Relaxed structures: Re2Cr

Biaxial strain was applied to Re2Cr in the (10-10) plane. Positive strain is tensile. Indices refer to the conventional cell of the ordered crystal (P-3m1). On the cubic axes of the simpler crystal in which Cr and Re aren't told apart, (10-10) is of the type {211}. The atoms and the rest of the lattice relaxed, so that the only stress is the imposed one.

Re2Cr (P-3m1), -2.4% biaxial strain in the (10-10) plane, relaxed in PBE (GPAW):
{"group": "C2/m", "cell": {"a": 4.833, "b": 2.662, "c": 6.404, "beta": 91.28}, "sites": [["Cr", "2c", 0, 0, 0.5], ["Re", "4i", 0.1693, 0.5, 0.1753]]}

Re2Cr (P-3m1), -1.2% biaxial strain in the (10-10) plane, relaxed in PBE (GPAW):
{"group": "C2/m", "cell": {"a": 4.778, "b": 2.695, "c": 6.482, "beta": 90.64}, "sites": [["Cr", "2c", 0, 0, 0.5], ["Re", "4i", 0.168, 0.5, 0.1749]]}

Re2Cr (P-3m1), +1.2% biaxial strain in the (10-10) plane, relaxed in PBE (GPAW):
{"group": "C2/m", "cell": {"a": 4.674, "b": 2.761, "c": 6.64, "beta": 90.79}, "sites": [["Cr", "2c", 0, 0, 0.5], ["Re", "4i", 0.1647, 0.5, 0.8258]]}

Re2Cr (P-3m1), +2.4% biaxial strain in the (10-10) plane, relaxed in PBE (GPAW):
{"group": "C2/m", "cell": {"a": 4.623, "b": 2.793, "c": 6.719, "beta": 91.81}, "sites": [["Cr", "2c", 0, 0, 0.5], ["Re", "4i", 0.1615, 0.5, 0.8261]]}

Re2Cr (P-3m1), +2.4% biaxial strain in the (10-10) plane, other dimensions held, relaxed in PBE (GPAW):
{"group": "C2/m", "cell": {"a": 4.725, "b": 2.793, "c": 6.718, "beta": 90.0}, "sites": [["Cr", "2c", 0, 0, 0.5], ["Re", "4i", 0.1667, 0.5, 0.827]]}
